Relaxed structures: HfMo2N3

Biaxial strain was applied to HfMo2N3 in the (010) plane. Positive strain is tensile. Indices refer to the conventional cell of the ordered crystal (C2/m). On the hexagonal axes of the simpler crystal in which Mo and Hf aren't told apart, (010) is of the type {11-20}. The atoms and the rest of the lattice relaxed, so that the only stress is the imposed one.

HfMo2N3 (C2/m), +0.8% biaxial strain in the (010) plane, relaxed in PBEsol:
{"group": "C2/m", "cell": {"a": 12.589, "b": 2.902, "c": 7.624, "beta": 115.34}, "sites": [["Hf", "4i", 0.1609, 0, 0.3216], ["Mo", "2b", 0, 0.5, 0], ["Mo", "2c", 0, 0, 0.5], ["Mo", "4i", 0.166, 0.5, 0.8328], ["N", "4i", 0.0318, 0, 0.8082], ["N", "4i", 0.1385, 0.5, 0.5298], ["N", "4i", 0.1969, 0.5, 0.1348]]}

HfMo2N3 (C2/m), +1.6% biaxial strain in the (010) plane, relaxed in PBEsol:
{"group": "C2/m", "cell": {"a": 12.689, "b": 2.884, "c": 7.684, "beta": 115.34}, "sites": [["Hf", "4i", 0.161, 0, 0.3219], ["Mo", "2b", 0, 0.5, 0], ["Mo", "2c", 0, 0, 0.5], ["Mo", "4i", 0.166, 0.5, 0.8327], ["N", "4i", 0.0313, 0, 0.8071], ["N", "4i", 0.1389, 0.5, 0.531], ["N", "4i", 0.1965, 0.5, 0.1336]]}

HfMo2N3 (C2/m), +2.4% biaxial strain in the (010) plane, relaxed in PBEsol:
{"group": "C2/m", "cell": {"a": 12.789, "b": 2.869, "c": 7.745, "beta": 115.34}, "sites": [["Hf", "4i", 0.1611, 0, 0.3221], ["Mo", "2b", 0, 0.5, 0], ["Mo", "2c", 0, 0, 0.5], ["Mo", "4i", 0.1659, 0.5, 0.8326], ["N", "4i", 0.0308, 0, 0.8061], ["N", "4i", 0.1392, 0.5, 0.5321], ["N", "4i", 0.1961, 0.5, 0.1325]]}

HfMo2N3 (C2/m), +2.4% biaxial strain in the (010) plane, other dimensions held, relaxed in PBEsol:
{"group": "C2/m", "cell": {"a": 12.789, "b": 2.919, "c": 7.745, "beta": 115.34}, "sites": [["Hf", "4i", 0.1605, 0, 0.3209], ["Mo", "2b", 0, 0.5, 0], ["Mo", "2c", 0, 0, 0.5], ["Mo", "4i", 0.166, 0.5, 0.8328], ["N", "4i", 0.0315, 0, 0.8072], ["N", "4i", 0.1387, 0.5, 0.5302], ["N", "4i", 0.1968, 0.5, 0.1341]]}
